Hexagonal Sr2Ag3In6 from first principles

The starting structure is a calculated one from the Alexandria database (agm003349777).

Method
Our DFT code relaxed the cell in r2SCAN, with our DFT code's soft PAW datasets, plane waves to 500 eV, Gaussian smearing of 0.1 eV. That geometry also served for the hybrid HSE06 (our DFT code). A copy was also relaxed with PBEsol (our DFT code) and the machine-learned potential PET-MAD-S 1.6.

Computing times, on virtual CPUs of a shared Intel Xeon server
Method | k-points | One run
r2SCAN (our DFT code) | 4×4×7 | 2.8 min on 2 CPUs
r2SCAN (GPAW) | 4×4×7 | not given
PBEsol (our DFT code) | 4×4×7 | 1.9 min on 2 CPUs
HSE06 (our DFT code) | 4×4×7 | 5 min on 6 CPUs
PET-MAD-S 1.6 | n/a | under 1 s on 1 CPU
One run is the wall time to compute the 11-atom cell from scratch, at fixed geometry with those k-points, plus any analysis of its bands, orbitals and charges, which differs between methods.

HSE06 tends to make a metal's bands too wide and its moments too large, so a GGA is often nearer to measurement. The density of states is a broadened average over interpolated bands, and can be 20% or more from the value at the Fermi level itself.

Structure
{"space_group": "P-62m (No. 189)", "abc_angstrom": [8.51, 8.51, 4.621], "angles": [90, 90, 120], "sites": [["Sr", "2c", 0.3333, 0.6667, 0], ["Ag", "3g", 0, 0.6262, 0.5], ["In", "3f", 0, 0.7994, 0], ["In", "3g", 0, 0.3025, 0.5]]}

Stability
At 0 K, PBEsol finds no imaginary vibration at the zone centre.

Properties
Property | r2SCAN | HSE06 | PBEsol | PET-MAD-S 1.6
Formation energy (eV/atom) | −0.348 | n/a | −0.291 | −0.348
Volume per atom (Å³) | 26.35 | n/a | 25.60 | 26.27
Bulk modulus (GPa) | n/a | n/a | 52 | 50
Density of states within 0.4 eV of E_F (states/eV per atom) | 0.38 | 0.33 | 0.40 | n/a
Highest phonon at Γ (cm⁻¹) | n/a | n/a | 167 | 161

It has no band gap in r2SCAN. It has none in HSE06 either.